Magnetic moments of Ca3Ni7Si4 (Pnnm)

The starting structure is that of Ca3Au7Ge4 (Pnnm), with Au replaced by Ni, and Ge replaced by Si.

VASP relaxed the atoms and the lattice in PBE, with PBE PAW potentials (Si, Ca_pv, Ni_pv), a 520 eV cutoff, Gaussian smearing of 0.1 eV and 3×2×7 k-points along the computed cell's own vectors. The spins are collinear and spin–orbit coupling is left out, so no moment has an orbital part. An atom's moment is the part within a sphere round it, so the atoms' moments needn't add up to the cell's.

Computing times, on virtual CPUs of a shared Intel Xeon server
Method | k-points | Work | Runs | Total CPU time
PBE (VASP) | 3×2×7 | 1 cell of 28 atoms, relaxed | 4 | 9.4 h
A total includes any relaxation, mostly from another method's geometry, and further runs for band edges, spin states, other properties or references, whose cells and meshes can differ.

The PBE formation energy is against the pure elements, each relaxed by the same method, and has no fitted corrections. In a test on known compounds, such values lay typically 0.05 eV per atom from measured enthalpies, and over 0.18 in one case of ten. It doesn't show whether the crystal is stable against other compounds.

Net spin moment of the 28-atom cell: PBE gives 0.00 μB
Formation energy: PBE gives −0.413 eV/atom
Volume: PBE gives 14.96 Å³ per atom

In PBE the state given has no atom with a moment of 0.1 μB or more, and no gap or one of under 0.1 eV. Its spins started with sizes of 1.5 μB on Ni. The crystal was first relaxed from a start with parallel spins, and two other patterns of signs were then tried at that geometry. Both ended with much the same moments as the first. An order that wasn't tried may lie lower. The relaxation kept the symmetry of the atoms and their starting spins. Any distortions of under 0.02 Å were then averaged out.

The crystal is orthorhombic, Pnnm (No. 58), with a = 8.759 Å, b = 12.284 Å, c = 3.892 Å. These and the sites are of the conventional cell, and the computed one has 28 atoms.

Element | Site | Position | Spin moment in PBE (μB)
Si | 4g | 0.3579, 0.1666, 0 | 0.00
Si | 4g | 0.2813, 0.3886, 0 | 0.00
Ca | 4g | 0.0102, 0.1904, 0 | 0.00
Ca | 2c | 0, 1/2, 0 | 0.00
Ni | 4g | 0.2051, 0.0004, 0 | 0.00
Ni | 4g | 0.2644, 0.6235, 0 | 0.00
Ni | 2b | 0, 0, 1/2 | 0.00
Ni | 4g | 0.6380, 0.1653, 0 | 0.00